Relaxed structures: ScPS4

In ScPS4, a fraction x of the P atoms was replaced by As. Every composition used one cell of 12 atoms with 2 of these sites, and the atoms and the lattice relaxed.

ScPS4 (P-1), relaxed in vdW-DF3-opt1 (Quantum ESPRESSO):
{"group": "P-1", "cell": {"a": 6.179, "b": 6.405, "c": 6.567, "alpha": 85.14, "beta": 88.53, "gamma": 81.2}, "sites": [["P", "2i", 0.3107, 0.7662, 0.806], ["S", "2i", 0.0795, 0.0334, 0.7414], ["S", "2i", 0.1151, 0.5356, 0.7787], ["S", "2i", 0.4042, 0.7809, 0.1044], ["S", "2i", 0.4182, 0.261, 0.374], ["Sc", "2i", 0.2046, 0.1964, 0.0653]]}

ScPS4 (P-1), relaxed in r2SCAN+D3(BJ)-ATM (our DFT code):
{"group": "P-1", "cell": {"a": 6.199, "b": 6.455, "c": 6.701, "alpha": 85.87, "beta": 88.61, "gamma": 81.52}, "sites": [["P", "2i", 0.3098, 0.7649, 0.8097], ["S", "2i", 0.0837, 0.0275, 0.7459], ["S", "2i", 0.1168, 0.5364, 0.7843], ["S", "2i", 0.4033, 0.7825, 0.0994], ["S", "2i", 0.4227, 0.262, 0.3659], ["Sc", "2i", 0.2054, 0.1967, 0.0646]]}

ScPS4 (P-1), relaxed in HSE06+D3(BJ) (our DFT code):
{"group": "P-1", "cell": {"a": 6.132, "b": 6.344, "c": 6.48, "alpha": 85.19, "beta": 88.73, "gamma": 81.55}, "sites": [["P", "2i", 0.3082, 0.7656, 0.8034], ["S", "2i", 0.0809, 0.0328, 0.7398], ["S", "2i", 0.113, 0.5357, 0.7746], ["S", "2i", 0.4024, 0.7785, 0.1027], ["S", "2i", 0.4231, 0.2611, 0.3769], ["Sc", "2i", 0.2064, 0.1974, 0.066]]}

ScPS4 (P-1), relaxed in LDA (CP2K):
{"group": "P-1", "cell": {"a": 6.094, "b": 6.311, "c": 6.436, "alpha": 85.16, "beta": 88.2, "gamma": 81.13}, "sites": [["P", "2i", 0.3124, 0.7657, 0.8049], ["S", "2i", 0.0804, 0.0338, 0.739], ["S", "2i", 0.1162, 0.534, 0.777], ["S", "2i", 0.4039, 0.7807, 0.1064], ["S", "2i", 0.4146, 0.2612, 0.3777], ["Sc", "2i", 0.2043, 0.1962, 0.0659]]}

Sc2AsPS8 (P1), relaxed in rVV10 (our DFT code):
12
Lattice="6.3832 0.0757 -0.026 1.0998 6.4848 0.0918 0.1738 0.5117 6.5954" pbc="T T T"
Sc 1.521 1.297 0.473
S 3.532 5.2 0.827
P 4.678 1.649 1.279
S 6.149 3.116 1.454
S 6.964 6.455 1.773
S 3.045 1.938 2.462
S 4.776 5.138 4.127
S 0.583 0.685 4.897
S 1.413 3.857 5.202
As 2.993 5.403 5.337
S 4.158 1.929 5.921
Sc 6.127 5.767 6.217

Sc2AsPS8 (P1), relaxed in vdW-DF3-opt1 (Quantum ESPRESSO):
12
Lattice="6.2863 0.0773 -0.0299 1.0861 6.381 0.1181 0.1668 0.5327 6.524" pbc="T T T"
Sc 1.493 1.276 0.463
S 3.486 5.117 0.855
P 4.603 1.62 1.265
S 6.063 3.08 1.449
S 6.881 6.339 1.782
S 2.983 1.906 2.445
S 4.723 5.093 4.09
S 0.542 0.719 4.847
S 1.384 3.814 5.154
As 2.953 5.354 5.301
S 4.088 1.927 5.844
Sc 6.037 5.702 6.178

Sc2AsPS8 (P1), relaxed in r2SCAN+D3(BJ)-ATM (our DFT code):
12
Lattice="6.2992 0.0507 -0.0296 1.0604 6.4365 0.0605 0.1665 0.4751 6.6775" pbc="T T T"
Sc 1.498 1.285 0.458
S 3.459 5.151 0.783
P 4.611 1.616 1.254
S 6.051 3.073 1.415
S 6.843 6.402 1.728
S 3.011 1.891 2.434
S 4.66 5.074 4.208
S 0.588 0.622 4.985
S 1.391 3.802 5.289
As 2.927 5.328 5.415
S 4.096 1.858 6.006
Sc 6.021 5.672 6.277

Sc2AsPS8 (P1), relaxed in HSE06+D3(BJ) (our DFT code):
12
Lattice="6.2279 0.0444 -0.0391 1.0429 6.3205 0.0973 0.1528 0.5085 6.4558" pbc="T T T"
Sc 1.487 1.268 0.458
S 3.404 5.033 0.804
P 4.568 1.59 1.257
S 6.007 3.031 1.444
S 6.775 6.259 1.738
S 2.975 1.87 2.431
S 4.591 5.006 4.02
S 0.556 0.676 4.78
S 1.337 3.757 5.062
As 2.867 5.268 5.218
S 4.045 1.885 5.79
Sc 5.93 5.598 6.083

Sc2AsPS8 (P1), relaxed in LDA (CP2K):
12
Lattice="6.1952 0.0774 -0.0116 1.0717 6.2841 0.1163 0.1831 0.5218 6.3979" pbc="T T T"
Sc 1.473 1.254 0.46
S 3.436 5.035 0.857
P 4.531 1.599 1.261
S 5.979 3.044 1.451
S 6.781 6.24 1.778
S 2.924 1.878 2.429
S 4.686 5.027 3.994
S 0.55 0.704 4.742
S 1.385 3.741 5.044
As 2.935 5.267 5.199
S 4.05 1.901 5.731
Sc 5.97 5.611 6.068

ScAsS4 (P-1), relaxed in rVV10 (our DFT code):
{"group": "P-1", "cell": {"a": 6.479, "b": 6.607, "c": 6.632, "alpha": 83.57, "beta": 78.53, "gamma": 88.85}, "sites": [["As", "2i", 0.3166, 0.8, 0.7704], ["S", "2i", 0.0621, 0.7405, 0.0523], ["S", "2i", 0.1114, 0.7833, 0.5415], ["S", "2i", 0.3956, 0.3802, 0.2649], ["S", "2i", 0.4205, 0.1165, 0.7854], ["Sc", "2i", 0.2023, 0.0676, 0.1901]]}

ScAsS4 (P-1), relaxed in vdW-DF3-opt1 (Quantum ESPRESSO):
{"group": "P-1", "cell": {"a": 6.382, "b": 6.524, "c": 6.528, "alpha": 82.97, "beta": 78.41, "gamma": 88.87}, "sites": [["As", "2i", 0.3173, 0.8, 0.7732], ["S", "2i", 0.0567, 0.7397, 0.0568], ["S", "2i", 0.1108, 0.7824, 0.5417], ["S", "2i", 0.3924, 0.3817, 0.2622], ["S", "2i", 0.4217, 0.1197, 0.7845], ["Sc", "2i", 0.2015, 0.0662, 0.1898]]}

ScAsS4 (P-1), relaxed in r2SCAN+D3(BJ)-ATM (our DFT code):
{"group": "P-1", "cell": {"a": 6.391, "b": 6.578, "c": 6.688, "alpha": 84.44, "beta": 88.95, "gamma": 79.08}, "sites": [["As", "2i", 0.3163, 0.7695, 0.8062], ["S", "2i", 0.0664, 0.0458, 0.7455], ["S", "2i", 0.114, 0.5403, 0.7902], ["S", "2i", 0.4013, 0.2641, 0.3721], ["S", "2i", 0.4195, 0.7876, 0.1124], ["Sc", "2i", 0.2027, 0.1909, 0.0661]]}

ScAsS4 (P-1), relaxed in HSE06+D3(BJ) (our DFT code):
{"group": "P-1", "cell": {"a": 6.317, "b": 6.456, "c": 6.47, "alpha": 83.67, "beta": 89.15, "gamma": 79.1}, "sites": [["As", "2i", 0.3138, 0.7708, 0.7991], ["S", "2i", 0.0622, 0.0521, 0.7392], ["S", "2i", 0.1099, 0.5398, 0.7786], ["S", "2i", 0.4021, 0.2637, 0.3831], ["S", "2i", 0.419, 0.7829, 0.1152], ["Sc", "2i", 0.2037, 0.1918, 0.0677]]}

ScAsS4 (P-1), relaxed in LDA (CP2K):
{"group": "P-1", "cell": {"a": 6.286, "b": 6.4, "c": 6.428, "alpha": 82.9, "beta": 78.38, "gamma": 88.52}, "sites": [["As", "2i", 0.3189, 0.799, 0.7726], ["S", "2i", 0.0573, 0.7378, 0.0568], ["S", "2i", 0.1117, 0.78, 0.54], ["S", "2i", 0.3891, 0.3857, 0.2605], ["S", "2i", 0.421, 0.1214, 0.7833], ["Sc", "2i", 0.2012, 0.0665, 0.1899]]}
